Co4PdNi (P-6m2)

The starting structure is that of Co (P6_3/mmc), with 1/6 of the Co replaced by Ni and 1/6 of the Co replaced by Pd in one ordered arrangement.

Method
The geometry is from r2SCAN (our DFT code, 500 eV cutoff) under symmetry constraints. Values from the hybrid HSE06 (our DFT code) and PBEsol (our DFT code) follow a separate relaxation.

Computing times, on virtual CPUs of a shared AMD EPYC server
Method | k-points | One run
r2SCAN (our DFT code) | 16×16×3 | 2.6 min on 1 CPU
r2SCAN (VASP) | 16×16×3 | not given
PBEsol (our DFT code) | 16×16×3 | 85 s on 1 CPU
r2SCAN+SOC (VASP) | 16×16×3 | not given
r2SCAN+rVV10 (VASP) | 16×16×3 | not given
MS-B86bl (VASP) | 16×16×3 | not given
HSEsol (our DFT code) | 13×13×3 | 79 s on 8 CPUs
HSE06 (our DFT code) | 13×13×3 | 89 s on 12 CPUs
PBEsol+DMFT (w2dynamics) | 26×26×6 | not given
One run is the wall time to compute the 6-atom cell from scratch, at fixed geometry with those k-points, plus any analysis of its bands, orbitals and charges, which differs between methods. DMFT's k-points and times are for primitive cells, which can have fewer atoms, and one run covers its bands and all the iterations of its loop.

r2SCAN tends to overstate a metal's moments. HSE06 tends to make a metal's bands too wide and its moments too large, so a GGA is often nearer to measurement. The density of states is a broadened average over interpolated bands, and can be 20% or more from the value at the Fermi level itself. The spins were started parallel, and another order may lie lower.

Structure
The crystal is hexagonal (P-6m2). Its primitive cell in POSCAR format:
Co4PdNi
1.0
2.5513 0 0
-1.2756 2.2095 0
0 0 12.2638
Co Ni Pd
4 1 1
Direct
0.3333 0.6667 0.8195
0.3333 0.6667 0.1805
0.6667 0.3333 0.3367
0.6667 0.3333 0.6633
0.3333 0.6667 0.5
0.6667 0.3333 0

Stability
At 0 K, PBEsol finds no imaginary vibration at the zone centre. In r2SCAN it is unstable against its elements.

Properties
Property | Method and value
Formation energy (eV/atom) | r2SCAN gives 0.029, HSE06 gives −0.169, PBEsol gives 0.060
Spin moment per atom (μB) | r2SCAN gives 1.41, HSE06 gives 1.61, PBEsol gives 1.30
Volume per atom (Å³) | r2SCAN gives 11.52, HSE06 gives 12.80, PBEsol gives 11.25
Bulk modulus (GPa) | r2SCAN gives 212, PBEsol gives 228
Density of states at E_F (states/eV per atom) | r2SCAN gives 0.59, HSE06 gives 0.29, PBEsol gives 0.79

It has no band gap in r2SCAN. It has none in HSEsol or HSE06 either. Dynamical mean-field theory (PBEsol+DMFT in w2dynamics; U = 7.3 eV and J = 0.88 eV on Co d; U = 8.5 eV and J = 0.93 eV on Ni d; U = 5.1 eV and J = 0.7 eV on Pd d) describes the paramagnet at 600 K. Such results depend on U and J. The paramagnet is a metal whose quasiparticles are damped, so its mass enhancement is rough. It has a mass enhancement of 2.5 and unscreened d moments of up to 1.1 μB.